Relaxed structures: InGaTe3

Films of InGaTe3 with (100) faces were cut to different thicknesses. Each has the bulk's composition, and bare surfaces. Indices refer to the conventional cell of the ordered crystal (C2). The in-plane lattice was held at the bulk's, and all atoms relaxed.

InGaTe3 (C2), relaxed in HSE06:
{"group": "C2", "cell": {"a": 13.703, "b": 6.262, "c": 8.607, "beta": 108.32}, "sites": [["Ga", "4c", 0.1663, 0.7569, 0.337], ["In", "4c", 0.1558, 0.7617, 0.8247], ["Te", "4c", 0.0146, 0.0168, 0.26], ["Te", "4c", 0.1572, 0.4898, 0.09], ["Te", "4c", 0.1574, 0.4747, 0.5679]]}

InGaTe3 (C2), relaxed in PBEsol:
{"group": "C2", "cell": {"a": 13.439, "b": 6.091, "c": 8.511, "beta": 108.28}, "sites": [["Ga", "4c", 0.1652, 0.7571, 0.8372], ["In", "4c", 0.1572, 0.7634, 0.3255], ["Te", "4c", 0.0141, 0.0342, 0.7601], ["Te", "4c", 0.1486, 0.4807, 0.5859], ["Te", "4c", 0.1513, 0.4643, 0.0659]]}

InGaTe3 (C2), relaxed in r2SCAN:
{"group": "C2", "cell": {"a": 13.7, "b": 6.258, "c": 8.61, "beta": 108.32}, "sites": [["Ga", "4c", 0.1662, 0.757, 0.3372], ["In", "4c", 0.156, 0.7622, 0.8247], ["Te", "4c", 0.0149, 0.0181, 0.26], ["Te", "4c", 0.1562, 0.4893, 0.0897], ["Te", "4c", 0.1569, 0.4734, 0.5677]]}

The (100) surface of InGaTe3 (C2), 6.4 Å film, relaxed in HSE06:
10
Lattice="8.612 0 0 0 6.2683 0 0 0 19.0222" pbc="T T F"
Te 0.34 3.276 6.679
Te 6.497 6.156 8.187
Te 2.329 0.5 8.496
Ga 8.447 1.607 8.572
In 1.764 4.131 8.889
In 4.639 0.997 10.134
Te 4.073 3.634 10.527
Ga 6.568 4.741 10.451
Te 8.517 3.021 10.837
Te 6.062 0.142 12.344

The (100) surface of InGaTe3 (C2), 6.4 Å film, relaxed in PBEsol:
10
Lattice="8.5146 0 0 0 6.0902 0 0 0 19.0222" pbc="T T F"
Te 0.147 3.329 6.741
Te 6.435 5.806 8.14
Te 2.308 0.554 8.353
Ga 8.323 1.502 8.526
In 1.692 4.034 8.981
In 4.638 0.989 10.042
Ga 6.522 4.547 10.498
Te 4.022 3.599 10.67
Te 8.41 2.761 10.883
Te 6.183 0.284 12.283

The (100) surface of InGaTe3 (C2), 6.4 Å film, relaxed in r2SCAN:
10
Lattice="8.6099 0 0 0 6.259 0 0 0 19.0222" pbc="T T F"
Te 0.299 3.281 6.668
Te 6.502 6.133 8.179
Te 2.332 0.506 8.487
Ga 8.449 1.6 8.564
In 1.744 4.126 8.885
In 4.656 0.997 10.138
Te 4.069 3.636 10.536
Ga 6.562 4.729 10.459
Te 8.509 3.004 10.844
Te 6.101 0.151 12.356

The (100) surface of InGaTe3 (C2), 12.8 Å film, relaxed in HSE06:
20
Lattice="8.612 0 0 0 6.2683 0 0 0 25.4025" pbc="T T F"
Te 6.61 2.646 6.508
Te 2 0.38 7.923
In 4.637 1.702 8.282
Ga 8.166 1.675 8.381
Te 6.509 5.874 8.627
In 2.06 5.008 10.3
Te 8.591 3.026 10.641
Te 4.222 3.134 10.674
Ga 6.44 4.627 10.909
Te 2.087 0.133 12.657
Te 6.45 0.133 12.747
Ga 2.096 4.627 14.495
Te 4.315 3.134 14.73
Te 8.558 3.026 14.762
In 6.477 5.008 15.104
Te 2.027 5.874 16.776
Ga 0.37 1.675 17.022
In 3.899 1.702 17.122
Te 6.536 0.38 17.481
Te 1.926 2.646 18.896

The (100) surface of InGaTe3 (C2), 12.8 Å film, relaxed in PBEsol:
20
Lattice="8.5146 0 0 0 6.0902 0 0 0 25.4025" pbc="T T F"
Te 6.548 2.596 6.582
Te 1.974 0.356 7.94
In 4.581 1.656 8.366
Ga 8.085 1.63 8.469
Te 6.446 5.638 8.63
In 2.041 4.897 10.361
Te 8.513 2.892 10.771
Te 4.163 2.992 10.811
Ga 6.369 4.493 10.955
Te 2.065 0.257 12.696
Te 6.373 0.257 12.708
Ga 2.071 4.492 14.449
Te 8.442 2.892 14.633
Te 4.277 2.991 14.593
In 6.399 4.896 15.042
Te 1.994 5.638 16.773
Ga 0.355 1.629 16.935
In 3.859 1.655 17.037
Te 6.466 0.356 17.464
Te 1.892 2.596 18.821

The (100) surface of InGaTe3 (C2), 12.8 Å film, relaxed in r2SCAN:
20
Lattice="8.6099 0 0 0 6.259 0 0 0 25.4025" pbc="T T F"
Te 6.621 2.642 6.493
Te 1.991 0.38 7.899
In 4.633 1.706 8.273
Ga 8.161 1.671 8.381
Te 6.504 5.86 8.633
In 2.056 5.01 10.297
Te 8.588 3.012 10.65
Te 4.218 3.122 10.685
Ga 6.437 4.616 10.915
Te 2.089 0.144 12.663
Te 6.445 0.144 12.74
Ga 2.097 4.616 14.489
Te 4.317 3.122 14.719
Te 8.557 3.012 14.754
In 6.478 5.011 15.107
Te 2.03 5.86 16.77
Ga 0.373 1.671 17.023
In 3.901 1.706 17.131
Te 6.543 0.38 17.505
Te 1.913 2.642 18.911

The (100) surface of InGaTe3 (C2), 19.1 Å film, relaxed in HSE06 (doubtful: the cell's symmetry or starting geometry may have kept it from a lower structure):
30
Lattice="8.612 0 0 0 6.2683 0 0 0 31.7827" pbc="T T F"
Te 8.292 3.336 6.57
Te 6.877 5.728 8.034
Te 2.236 0.034 8.2
Ga 0.08 1.642 8.365
In 4.75 1.066 9.167
Ga 6.718 4.58 10.429
In 2.055 4.822 10.582
Te 0.049 2.817 10.789
Te 4.437 3.279 10.836
Te 6.504 0.145 12.236
Te 2.098 0.205 12.792
In 6.422 4.948 14.577
Te 0.038 3.148 14.705
Te 4.164 3.219 14.76
Ga 2.078 4.897 14.8
Te 6.504 0.085 17.024
Ga 8.59 1.762 16.984
Te 2.019 0.014 17.079
In 4.246 1.815 17.207
Te 8.574 3.339 18.992
Te 4.17 3.282 19.547
Te 6.236 0.146 20.946
Te 2.011 5.953 20.994
In 0.005 1.69 21.203
Ga 3.956 1.448 21.354
In 5.915 4.204 22.616
Ga 1.98 4.777 23.418
Te 8.433 3.174 23.584
Te 3.792 2.592 23.752
Te 2.38 0.203 25.214

The (100) surface of InGaTe3 (C2), 19.1 Å film, relaxed in PBEsol (doubtful: the cell's symmetry or starting geometry may have kept it from a lower structure):
30
Lattice="8.5146 0 0 0 6.0902 0 0 0 31.7827" pbc="T T F"
Te 8.275 3.313 6.669
Te 6.776 5.541 8.084
Te 2.233 0.043 8.224
Ga 0.061 1.568 8.459
In 4.689 0.972 9.462
Ga 6.645 4.445 10.493
In 1.967 4.734 10.621
Te 0.043 2.664 10.901
Te 4.346 3.255 11.036
Te 6.38 0.248 12.253
Te 1.99 0.289 12.851
In 6.35 4.822 14.591
Te 0.023 2.971 14.658
Te 4.131 3.03 14.676
Ga 2.057 4.719 14.799
Ga 8.495 1.673 16.984
Te 2.015 6.016 17.125
Te 6.42 6.076 17.107
In 4.202 1.777 17.193
Te 0.044 3.336 18.931
Te 4.167 3.295 19.53
Te 6.204 0.211 20.748
Te 1.991 5.712 20.883
In 0.066 1.692 21.162
Ga 3.905 1.403 21.29
In 5.859 4.024 22.328
Ga 1.974 4.615 23.324
Te 8.316 3.091 23.56
Te 3.772 2.498 23.7
Te 2.278 0.268 25.116

The (100) surface of InGaTe3 (C2), 19.1 Å film, relaxed in r2SCAN (doubtful: the cell's symmetry or starting geometry may have kept it from a lower structure):
30
Lattice="8.6099 0 0 0 6.259 0 0 0 31.7827" pbc="T T F"
Te 8.269 3.305 6.536
Te 6.867 5.733 8.026
Te 2.242 0.052 8.174
Ga 0.071 1.639 8.35
In 4.749 1.06 9.199
Ga 6.719 4.584 10.421
In 2.046 4.838 10.566
Te 0.052 2.814 10.774
Te 4.432 3.296 10.836
Te 6.5 0.158 12.235
Te 2.097 0.208 12.803
In 6.42 4.934 14.575
Te 0.036 3.118 14.698
Te 4.163 3.189 14.746
Ga 2.077 4.871 14.797
Te 6.503 0.06 17.038
Ga 8.59 1.741 16.986
Te 2.021 6.247 17.085
In 4.246 1.805 17.21
Te 8.571 3.338 18.979
Te 4.168 3.289 19.549
Te 6.237 0.167 20.946
Te 2.008 5.946 21.01
In 0.012 1.711 21.217
Ga 3.951 1.457 21.362
In 5.918 4.194 22.588
Ga 1.987 4.771 23.434
Te 8.426 3.184 23.609
Te 3.8 2.605 23.758
Te 2.4 0.177 25.249
